Orthorhombic CaSO2 from first principles

This crystal was built from CaO3 (Aea2) by replacing 33.3% of the O by S in an ordered pattern.

Method
Our DFT code relaxed the cell in r2SCAN, with our DFT code's soft PAW datasets, plane waves to 500 eV, Gaussian smearing of 0.02 eV. A copy was also relaxed with the hybrid HSE06 (VASP), PBEsol (our DFT code) and Hartree-Fock (our DFT code).

Computing times, on virtual CPUs of a shared AMD EPYC server
Method | k-points | One run
r2SCAN (our DFT code) | 4×6×6 | 33 s on 1 CPU
PBEsol (our DFT code) | 4×6×6 | 22 s on 1 CPU
HSE06 (VASP) | 3×4×4 | not given
Hartree-Fock (our DFT code) | 3×4×4 | 2 min on 1 CPU
One run is the wall time to compute the 8-atom cell from scratch, at fixed geometry with those k-points, plus any analysis of its bands, orbitals and charges, which differs between methods. Semilocal runs correct the energies, forces and stresses of HSE06 (VASP) and Hartree-Fock (our DFT code) for a coarse k-mesh, and a single run's time leaves them out.

A machine-learned potential finds that this structure, once disturbed, distorts and gains at least 10 meV per atom. The formation energy's elemental references include the S8 molecule. Hartree-Fock is exact exchange with no correlation, and so no screening. Hartree-Fock typically makes a semiconductor's gap 5.9 eV too wide. The HSE06 k-mesh is coarse, which can put its gap about 0.05 eV off.

Structure
{"space_group": "Aea2 (No. 41)", "abc_angstrom": [5.72, 6.43, 6.179], "angles": [90, 90, 90], "sites": [["S", "4a", 0, 0, 0.4688], ["O", "8b", 0.3686, 0.1594, 0.127], ["Ca", "4a", 0, 0, 0.9937]]}

Properties
Property | r2SCAN | HSE06 | PBEsol | Hartree-Fock
Band gap (eV) | 2.21 | 3.26 | 1.75 | 10.92
Formation energy (eV/atom) | −1.977 | −1.884 | −1.896 | n/a
Volume per atom (Å³) | 14.21 | 14.41 | 13.90 | 15.24
Mean static permittivity | 10.4 | n/a | 11.4 | n/a
Bulk modulus (GPa) | n/a | n/a | 66 | n/a
Harmonic-mean electron mass (m_e) | 2.369 | 2.202 | 2.789 | n/a
Harmonic-mean hole mass (m_e) | 1.48 | 1.38 | 1.58 | n/a
Long-wavelength refractive index | 1.99 | n/a | 2.12 | n/a
Shear modulus (GPa) | n/a | n/a | 19 | n/a

In r2SCAN the gap is direct; the valence edge is mainly S p and O p. The cohesive energies that follow leave out zero-point motion and spin-orbit coupling. Auxiliary-field quantum Monte Carlo (AFQMC, in our DFT code with VASP) gives a cohesive energy of 4.55 ± 0.09 eV/atom at the r2SCAN geometry, while PBEsol gives 4.95, r2SCAN gives 4.63, Hartree-Fock gives 2.57 and the RPA on Hartree-Fock's orbitals gives 4.14.

Stability
At 0 K, r2SCAN finds no imaginary vibration at the zone centre, though Hartree-Fock finds it unstable, with imaginary vibration at the zone centre (down to 41i cm⁻¹).